Relaxed structures: MoAs

Biaxial strain was applied to MoAs in the (001) plane. Positive strain is tensile. The atoms and the rest of the lattice relaxed, so that the only stress is the imposed one.

MoAs (Pnma), -2% biaxial strain in the (001) plane, relaxed in r2SCAN:
{"group": "Pnma", "cell": {"a": 5.918, "b": 3.313, "c": 6.484}, "sites": [["As", "4c", 0.1866, 0.25, 0.4327], ["Mo", "4c", 0.0119, 0.25, 0.8156]]}

MoAs (Pnma), -2% biaxial strain in the (001) plane, relaxed in PBEsol:
{"group": "Pnma", "cell": {"a": 5.85, "b": 3.263, "c": 6.5}, "sites": [["As", "4c", 0.1847, 0.25, 0.4356], ["Mo", "4c", 0.011, 0.25, 0.814]]}

MoAs (Pnma), -2% biaxial strain in the (001) plane, relaxed in HSE06:
{"group": "Pnma", "cell": {"a": 5.881, "b": 3.27, "c": 6.45}, "sites": [["As", "4c", 0.1843, 0.25, 0.434], ["Mo", "4c", 0.0118, 0.25, 0.816]]}

MoAs (Pnma), -1% biaxial strain in the (001) plane, relaxed in r2SCAN:
{"group": "Pnma", "cell": {"a": 5.978, "b": 3.346, "c": 6.429}, "sites": [["As", "4c", 0.1878, 0.25, 0.4314], ["Mo", "4c", 0.013, 0.25, 0.8164]]}

MoAs (Pnma), -1% biaxial strain in the (001) plane, relaxed in PBEsol:
{"group": "Pnma", "cell": {"a": 5.909, "b": 3.296, "c": 6.441}, "sites": [["As", "4c", 0.1856, 0.25, 0.4342], ["Mo", "4c", 0.0122, 0.25, 0.8149]]}

MoAs (Pnma), -1% biaxial strain in the (001) plane, relaxed in HSE06:
{"group": "Pnma", "cell": {"a": 5.941, "b": 3.303, "c": 6.398}, "sites": [["As", "4c", 0.1853, 0.25, 0.4328], ["Mo", "4c", 0.0129, 0.25, 0.8168]]}

MoAs (Pnma), +1% biaxial strain in the (001) plane, relaxed in r2SCAN:
{"group": "Pnma", "cell": {"a": 6.099, "b": 3.414, "c": 6.318}, "sites": [["As", "4c", 0.1905, 0.25, 0.4288], ["Mo", "4c", 0.0153, 0.25, 0.8187]]}

MoAs (Pnma), +1% biaxial strain in the (001) plane, relaxed in PBEsol:
{"group": "Pnma", "cell": {"a": 6.029, "b": 3.363, "c": 6.326}, "sites": [["As", "4c", 0.1879, 0.25, 0.4313], ["Mo", "4c", 0.0143, 0.25, 0.8167]]}

MoAs (Pnma), +1% biaxial strain in the (001) plane, relaxed in HSE06:
{"group": "Pnma", "cell": {"a": 6.061, "b": 3.37, "c": 6.293}, "sites": [["As", "4c", 0.1874, 0.25, 0.4302], ["Mo", "4c", 0.0152, 0.25, 0.8191]]}

MoAs (Pnma), +2% biaxial strain in the (001) plane, relaxed in r2SCAN:
{"group": "Pnma", "cell": {"a": 6.159, "b": 3.448, "c": 6.263}, "sites": [["As", "4c", 0.1919, 0.25, 0.4275], ["Mo", "4c", 0.0163, 0.25, 0.82]]}

MoAs (Pnma), +2% biaxial strain in the (001) plane, relaxed in PBEsol:
{"group": "Pnma", "cell": {"a": 6.088, "b": 3.396, "c": 6.27}, "sites": [["As", "4c", 0.1893, 0.25, 0.4299], ["Mo", "4c", 0.0153, 0.25, 0.8177]]}

MoAs (Pnma), +2% biaxial strain in the (001) plane, relaxed in HSE06:
{"group": "Pnma", "cell": {"a": 6.121, "b": 3.403, "c": 6.241}, "sites": [["As", "4c", 0.1886, 0.25, 0.4289], ["Mo", "4c", 0.0163, 0.25, 0.8206]]}

MoAs (Pnma), +2% biaxial strain in the (001) plane, other dimensions held, relaxed in r2SCAN:
{"group": "Pnma", "cell": {"a": 6.159, "b": 3.448, "c": 6.373}, "sites": [["As", "4c", 0.193, 0.25, 0.4278], ["Mo", "4c", 0.0153, 0.25, 0.8196]]}

MoAs (Pnma), +2% biaxial strain in the (001) plane, other dimensions held, relaxed in PBEsol:
{"group": "Pnma", "cell": {"a": 6.088, "b": 3.396, "c": 6.383}, "sites": [["As", "4c", 0.1901, 0.25, 0.4306], ["Mo", "4c", 0.0142, 0.25, 0.8171]]}

MoAs (Pnma), +2% biaxial strain in the (001) plane, other dimensions held, relaxed in HSE06:
{"group": "Pnma", "cell": {"a": 6.121, "b": 3.403, "c": 6.345}, "sites": [["As", "4c", 0.1893, 0.25, 0.4294], ["Mo", "4c", 0.0154, 0.25, 0.8201]]}
